Relaxed structures: MnCo2Ge

In MnCo2Ge, one Co atom in 16 was replaced by Li or In. All runs used one cell of 32 atoms, in which the atoms and the lattice relaxed.

Li substituting for Co in MnCo2Ge (Fm-3m), 1 in 16, spin-polarized, relaxed in PBEsol:
{"group": "F-43m", "cell": {"a": 11.307}, "sites": [["Co", "4b", 0, 0, 0.5], ["Co", "4c", 0.25, 0.25, 0.25], ["Co", "4d", 0.25, 0.25, 0.75], ["Co", "24f", 0, 0, 0.2508], ["Co", "24g", 0, 0.25, 0.25], ["Ge", "16e", 0.1248, 0.1248, 0.3752], ["Ge", "16e", 0.1253, 0.1253, 0.8747], ["Li", "4a", 0, 0, 0], ["Mn", "16e", 0.1244, 0.1244, 0.1244], ["Mn", "16e", 0.1249, 0.1249, 0.6249]]}

Li substituting for Co in MnCo2Ge (Fm-3m), 1 in 16, spin-polarized, relaxed in r2SCAN:
{"group": "F-43m", "cell": {"a": 11.403}, "sites": [["Co", "4b", 0, 0, 0.5], ["Co", "4c", 0.25, 0.25, 0.25], ["Co", "4d", 0.25, 0.25, 0.75], ["Co", "24f", 0, 0, 0.2503], ["Co", "24g", 0, 0.25, 0.25], ["Ge", "16e", 0.1248, 0.1248, 0.3752], ["Ge", "16e", 0.1264, 0.1264, 0.8736], ["Li", "4a", 0, 0, 0], ["Mn", "16e", 0.1249, 0.1249, 0.6249], ["Mn", "16e", 0.1258, 0.1258, 0.1258]]}

In substituting for Co in MnCo2Ge (Fm-3m), 1 in 16, spin-polarized, relaxed in PBEsol:
{"group": "F-43m", "cell": {"a": 11.441}, "sites": [["Co", "4b", 0, 0, 0.5], ["Co", "4c", 0.25, 0.25, 0.25], ["Co", "4d", 0.25, 0.25, 0.75], ["Co", "24f", 0, 0, 0.2492], ["Co", "24g", 0.0001, 0.25, 0.25], ["Ge", "16e", 0.1238, 0.1238, 0.3762], ["Ge", "16e", 0.1331, 0.1331, 0.8669], ["In", "4a", 0, 0, 0], ["Mn", "16e", 0.1234, 0.1234, 0.6234], ["Mn", "16e", 0.1298, 0.1298, 0.1298]]}

In substituting for Co in MnCo2Ge (Fm-3m), 1 in 16, spin-polarized, relaxed in r2SCAN:
{"group": "F-43m", "cell": {"a": 11.562}, "sites": [["Co", "4b", 0, 0, 0.5], ["Co", "4c", 0.25, 0.25, 0.25], ["Co", "4d", 0.25, 0.25, 0.75], ["Co", "24f", 0, 0, 0.2469], ["Co", "24g", 0.0003, 0.25, 0.75], ["Ge", "16e", 0.1237, 0.1237, 0.3763], ["Ge", "16e", 0.1348, 0.1348, 0.8652], ["In", "4a", 0, 0, 0], ["Mn", "16e", 0.1233, 0.1233, 0.6233], ["Mn", "16e", 0.132, 0.132, 0.132]]}
